Relaxed structures: Sn2GeSiO8

One point defect at a time was put into Sn2GeSiO8: O vacancy (next to 1 Ge); Li interstitial. The perfect cell has 24 atoms. Its lattice was held, and the atoms relaxed.

Sn2GeSiO8 (C2), relaxed in r2SCAN (VASP):
{"group": "C2", "cell": {"a": 6.711, "b": 10.739, "c": 4.746, "beta": 135.0}, "sites": [["Ge", "2a", 0, 0.0001, 0], ["O", "4c", 0.1749, 0.9206, 0.8981], ["O", "4c", 0.1751, 0.3265, 0.4267], ["O", "4c", 0.223, 0.5794, 0.548], ["O", "4c", 0.2483, 0.1734, 0.9235], ["Si", "2b", 0, 0.25, 0.5], ["Sn", "2a", 0, 0.4999, 0], ["Sn", "2b", 0, 0.75, 0.5]]}

Sn2GeSiO8 (started in C2), relaxed in PBEsol (VASP) (doubtful: it relaxed to a cell whose proportions differ from the given one's by over 8%):
{"group": "I-4", "cell": {"a": 4.757, "c": 10.697}, "sites": [["Ge", "2a", 0, 0, 0], ["O", "8g", 0.1755, 0.2515, 0.6718], ["O", "8g", 0.1756, 0.7243, 0.0809], ["Si", "2d", 0, 0.5, 0.75], ["Sn", "2b", 0, 0, 0.5], ["Sn", "2c", 0, 0.5, 0.25]]}

A neutral O vacancy (next to 1 Ge) in Sn2GeSiO8 (C2), 24-atom cell, relaxed in r2SCAN (VASP):
23
Lattice="-2.3728 2.3728 -5.3695 2.3728 -2.3728 -5.3695 -4.7456 -4.7456 0" pbc="T T T"
O -3.559 -3.272 -8.872
O -1.184 -1.559 -8.917
Si -0.003 -2.336 -8.05
Sn -2.316 -4.716 -7.89
O -5.578 -3.553 -7.261
O -3.918 -1.206 -7.287
O 0.824 -1.12 -7.342
O -0.8 -3.512 -7.216
O -1.535 -1.072 -6.254
O -3.198 -3.679 -6.201
Ge -2.376 -2.349 -5.358
Sn -4.717 0.013 -5.369
Sn -4.783 -4.706 -5.325
Ge -6.945 -2.511 -5.208
O 1.057 -1.56 -4.558
O -1.096 -3.22 -4.492
O -3.762 -1.613 -4.536
O -1.245 -0.769 -3.584
O -3.626 -3.913 -3.494
Si -2.381 -4.761 -2.727
Sn -0.008 -2.342 -2.718
O -0.836 -1.298 -0.904
O -3.9 -3.432 -0.805

A neutral O vacancy (next to 1 Ge) in Sn2GeSiO8 (C2), 24-atom cell, relaxed in PBEsol (VASP) (doubtful: it relaxed to a cell whose proportions differ from the given one's by over 8%):
23
Lattice="-2.3786 2.3786 -5.3485 2.3786 -2.3786 -5.3485 -4.7571 -4.7571 0" pbc="T T T"
O -3.57 -3.286 -8.854
O -1.179 -1.558 -8.9
Si -0.003 -2.34 -8.01
Sn -2.317 -4.729 -7.873
O 0.822 -1.112 -7.293
O -5.589 -3.562 -7.207
O -0.804 -3.524 -7.17
O -3.926 -1.206 -7.237
O -3.202 -3.677 -6.194
O -1.535 -1.084 -6.249
Sn -4.729 0.011 -5.358
Sn -4.783 -4.725 -5.325
Ge -2.38 -2.352 -5.332
Ge -6.957 -2.518 -5.17
O -1.108 -3.238 -4.453
O -3.778 -1.623 -4.506
O 1.058 -1.562 -4.521
O -1.255 -0.768 -3.588
O -3.637 -3.927 -3.492
Si -2.384 -4.772 -2.713
Sn -0.009 -2.342 -2.708
O -0.84 -1.289 -0.915
O -3.911 -3.445 -0.812

A neutral Li interstitial in Sn2GeSiO8 (C2), 24-atom cell, relaxed in r2SCAN (VASP):
25
Lattice="-2.3728 2.3728 -5.3695 2.3728 -2.3728 -5.3695 -4.7456 -4.7456 0" pbc="T T T"
Ge 0 0 -10.499
O -3.605 -3.185 -8.932
O -1.141 -1.561 -8.932
Sn -2.362 -4.633 -8.099
Si -4.727 -2.369 -8.06
Si -0.018 -2.377 -8.06
Sn -2.384 -0.113 -8.099
O -5.57 -3.547 -7.255
O 0.824 -1.199 -7.255
O -0.807 -3.546 -7.206
O -3.939 -1.2 -7.206
O -3.181 -3.667 -6.266
O -1.564 -1.079 -6.266
Sn 0 0 -5.464
Ge -2.373 -2.373 -5.362
O -5.736 -3.218 -4.456
O -1.068 -3.227 -4.518
O -3.677 -1.519 -4.518
O 0.991 -1.527 -4.456
O -3.555 -3.91 -3.457
O -1.191 -0.835 -3.457
Li 0 0 -2.176
O -3.97 -3.505 -0.818
O -0.776 -1.241 -0.818
Sn -2.373 -2.373 -0.107

A neutral Li interstitial in Sn2GeSiO8 (C2), 24-atom cell, relaxed in PBEsol (VASP) (doubtful: it relaxed to a cell whose proportions differ from the given one's by over 8%):
25
Lattice="-2.3786 2.3786 -5.3485 2.3786 -2.3786 -5.3485 -4.7571 -4.7571 0" pbc="T T T"
Ge 0 0 -10.459
O -3.609 -3.203 -8.915
O -1.148 -1.554 -8.915
Sn -2.364 -4.648 -8.056
Sn -2.394 -0.109 -8.056
Si -4.734 -2.377 -8.031
Si -0.023 -2.38 -8.031
O -5.584 -3.558 -7.216
O -0.812 -3.551 -7.162
O -3.945 -1.206 -7.162
O 0.827 -1.199 -7.216
O -3.199 -3.668 -6.253
O -1.558 -1.09 -6.253
Sn 0 0 -5.435
Ge -2.379 -2.379 -5.34
O -1.083 -3.241 -4.48
O -3.674 -1.516 -4.48
O -5.751 -3.226 -4.43
O 0.994 -1.531 -4.43
O -3.563 -3.923 -3.464
O -1.194 -0.834 -3.464
Li 0 0 -2.186
O -3.979 -3.511 -0.831
O -0.778 -1.246 -0.831
Sn -2.379 -2.379 -0.092
